Relaxed structures: ScTc2

One point defect at a time was put into ScTc2: Sc vacancy; Tc vacancy (6-fold site). The perfect cell has 36 atoms. Its lattice was held, and the atoms relaxed.

A neutral Sc vacancy in ScTc2 (P63/mmc), 36-atom cell, relaxed in r2SCAN:
{"group": "P31m", "cell": {"a": 9.036, "c": 8.542}, "sites": [["Sc", "1a", 0, 0, 0.5781], ["Sc", "2b", "1/3", "2/3", 0.5608], ["Sc", "2b", "1/3", "2/3", 0.9376], ["Sc", "3c", 0, 0.6699, 0.436], ["Sc", "3c", 0, 0.6818, 0.0589], ["Tc", "3c", 0, 0.1606, 0.2534], ["Tc", "3c", 0, 0.3344, 0.4996], ["Tc", "3c", 0, 0.3378, 0.9996], ["Tc", "3c", 0, 0.5237, 0.7495], ["Tc", "6d", 0.1661, 0.3378, 0.7507], ["Tc", "6d", 0.1719, 0.507, 0.2487]]}

A neutral Sc vacancy in ScTc2 (P63/mmc), 36-atom cell, relaxed in PBEsol:
{"group": "P31m", "cell": {"a": 8.979, "c": 8.474}, "sites": [["Sc", "1a", 0, 0, 0.425], ["Sc", "2b", "1/3", "2/3", 0.0621], ["Sc", "2b", "1/3", "2/3", 0.4386], ["Sc", "3c", 0, 0.3192, 0.941], ["Sc", "3c", 0, 0.3305, 0.5639], ["Tc", "3c", 0, 0.4818, 0.2505], ["Tc", "3c", 0, 0.6628, 0.0003], ["Tc", "3c", 0, 0.6656, 0.5002], ["Tc", "3c", 0, 0.8392, 0.7477], ["Tc", "6d", 0.1678, 0.8311, 0.249], ["Tc", "6d", 0.1717, 0.6653, 0.7509]]}

A neutral Tc vacancy (6-fold site) in ScTc2 (P63/mmc), 36-atom cell, relaxed in r2SCAN:
{"group": "P-31m", "cell": {"a": 9.036, "c": 8.542}, "sites": [["Sc", "6k", 0, 0.3315, 0.4375], ["Sc", "6k", 0, 0.3369, 0.0635], ["Tc", "1b", 0, 0, 0.5], ["Tc", "2c", "1/3", "2/3", 0], ["Tc", "2d", "1/3", "2/3", 0.5], ["Tc", "6k", 0, 0.1649, 0.7565], ["Tc", "12l", 0.1598, 0.4918, 0.7508]]}

A neutral Tc vacancy (6-fold site) in ScTc2 (P63/mmc), 36-atom cell, relaxed in PBEsol:
{"group": "P-31m", "cell": {"a": 8.979, "c": 8.474}, "sites": [["Sc", "6k", 0, 0.3313, 0.4375], ["Sc", "6k", 0, 0.337, 0.0636], ["Tc", "1b", 0, 0, 0.5], ["Tc", "2c", "1/3", "2/3", 0], ["Tc", "2d", "1/3", "2/3", 0.5], ["Tc", "6k", 0, 0.1652, 0.7575], ["Tc", "12l", 0.1605, 0.4919, 0.7506]]}
